Computed properties of ThAl2C (R-3m)

ThAl2C was built from ThB2C (R-3m) by replacing B by Al.

r2SCAN: meta-GGA DFT (our DFT code), gave the structure
PBEsol: plane-wave DFT (our DFT code), relaxed for itself
MACE-MPA-0: machine-learned potential, relaxed for itself
vdW-DF-cx: plane-wave DFT (VASP), at the r2SCAN geometry

Computing times, on virtual CPUs of a shared Intel Xeon (Granite Rapids) server
Method | k-points | One run
r2SCAN (our DFT code) | 6×6×6 | 1.8 min on 1 CPU
PBEsol (our DFT code) | 6×6×6 | 61 s on 1 CPU
vdW-DF-cx (VASP) | 6×6×6 | not given
MACE-MPA-0 | n/a | under 1 s on 1 CPU
One run is the wall time to compute the 12-atom cell from scratch, at fixed geometry with those k-points, plus any analysis of its bands, orbitals and charges, which differs between methods.

The cell's proportions changed by 45% as it relaxed. A machine-learned potential finds that this structure, once disturbed, distorts and gains at least 304 meV per atom. The formation energy's elemental references include diamond-cubic C. The density of states is a broadened average over interpolated bands, and can be 20% or more from the value at the Fermi level itself.

The crystal is trigonal, R-3m (No. 166, hexagonal axes), with a = 8.596 Å, c = 11.019 Å. Its sites are Al 18g (0, 0.2853, 1/2); C 9d (0, 1/2, 1/2); Th 6c (0, 0, 0.2950), 3a (0, 0, 0).

Method | Formation energy (eV/atom) | Volume per atom (Å³) | Density of states within 0.4 eV of E_F (states/eV per atom) | Highest phonon at Γ (cm⁻¹)
r2SCAN | 0.081 | 19.59 | 0.44 | 1042
PBEsol | 0.179 | 18.54 | 0.51 | 1041
MACE-MPA-0 | 0.086 | 18.95 | n/a | 1013
vdW-DF-cx | n/a | n/a | 0.49 | n/a

It has no band gap in r2SCAN.

At 0 K, r2SCAN finds it unstable, with imaginary vibration at the zone centre (down to 281i cm⁻¹). In r2SCAN it is unstable against its elements.